Relaxed structures: SnSe

In SnSe, every Sn atom was replaced by Ge or Pb. Each began in the structure of SnSe, and the atoms and the lattice relaxed within its symmetry.

PbSe (I4/mmm), relaxed in rVV10:
{"group": "I4/mmm", "cell": {"a": 4.407, "c": 6.263}, "sites": [["Pb", "2b", 0, 0, 0.5], ["Se", "2a", 0, 0, 0]]}

GeSe (Pnma), held on the lattice of SnSe, relaxed in rVV10:
{"group": "Pnma", "cell": {"a": 11.889, "b": 4.247, "c": 4.576}, "sites": [["Ge", "4c", 0.1397, 0.75, 0.1418], ["Se", "4c", 0.1475, 0.25, 0.5145]]}
